Crystal record: TlPbCrF6 (P-31c)

The starting structure is that of LiCdCoF6 (P-31c), with Co replaced by Cr, Cd replaced by Pb, and Li replaced by Tl.

VASP relaxed the atoms and the lattice in PBE+U, with PBE PAW potentials (F, Cr_pv, Tl_d, Pb_d), a 520 eV cutoff, Gaussian smearing of 0.05 eV, U = 3.7 eV on Cr d and 4×4×3 k-points along the computed cell's own vectors. r2SCAN was run once at that geometry, with no U, from the same starting spins. Its potential for Cr has the 3p shell in the core. The spins are collinear and spin–orbit coupling is left out, so no moment has an orbital part. An atom's moment is the part within a sphere round it, so the atoms' moments needn't add up to the cell's. In a test, such moments on V to Ni lay typically 0.2 to 0.4 μB from measured ordered moments. In a test, a search of spin orders like the one below ended with antiparallel spins for three in four known antiferromagnets, and with parallel ones for seven in eight ferromagnets.

Computing times, on virtual CPUs of a shared Intel Xeon server
Method | k-points | Work | Runs | Total CPU time
PBE+U (VASP) | 4×4×3 | 1 cell of 18 atoms, relaxed | 3 | 51 min
r2SCAN (VASP) | 4×4×3 | 1 cell of 18 atoms, fixed geometry | 1 | 70 min
A total includes any relaxation, mostly from another method's geometry, and further runs for band edges, spin states, other properties or references, whose cells and meshes can differ.

A machine-learned potential finds that the relaxed structure, once disturbed, distorts and gains about 38 meV per atom or more. The atoms moved far, or the cell changed much in shape, as it relaxed. So its bonds may not be those of the starting structure. The PBE+U formation energy is against the pure elements, each relaxed by the same method but with no U on Cr. It includes the fitted corrections of Wang et al. (2021) that the Materials Project uses: −0.462 eV for each F and −1.999 eV for each Cr. In a test on known compounds, such values lay typically 0.05 eV per atom from measured enthalpies, and over 0.18 in one case of ten. It doesn't show whether the crystal is stable against other compounds.

The crystal is trigonal, P-31c (No. 163), with a = 6.192 Å, c = 9.504 Å. These and the sites are of the conventional cell, and the computed one has 18 atoms.

Element | Site | Position | Spin moment in PBE+U (μB) | Spin moment in r2SCAN (μB)
F | 12i | 0.3928, 0.0921, 0.1297 | 0.00 | 0.01
Cr | 2d | 2/3, 1/3, 1/4 | 2.92 | 2.87
Tl | 2c | 1/3, 2/3, 1/4 | 0.00 | 0.00
Pb | 2b | 0, 0, 0 | 0.00 | 0.00

Net spin moment of the 18-atom cell: PBE+U gives 6.00 μB, r2SCAN gives 6.00 μB
Formation energy: PBE+U gives −2.688 eV/atom
Volume: PBE+U gives 17.53 Å³ per atom

In PBE+U the state given has parallel spins, and a gap at the computed k-points. Its spins started with sizes of 4 μB on Cr. The crystal was first relaxed from a start with parallel spins, and one other pattern of signs was then tried at that geometry. The first state is the one given. The other had antiparallel spins that cancel, and lay within 1 meV per atom of Cr of it, above or below. So small a difference leaves the true order open. The relaxation kept the symmetry of the atoms and their starting spins. Any distortions of under 0.02 Å were then averaged out.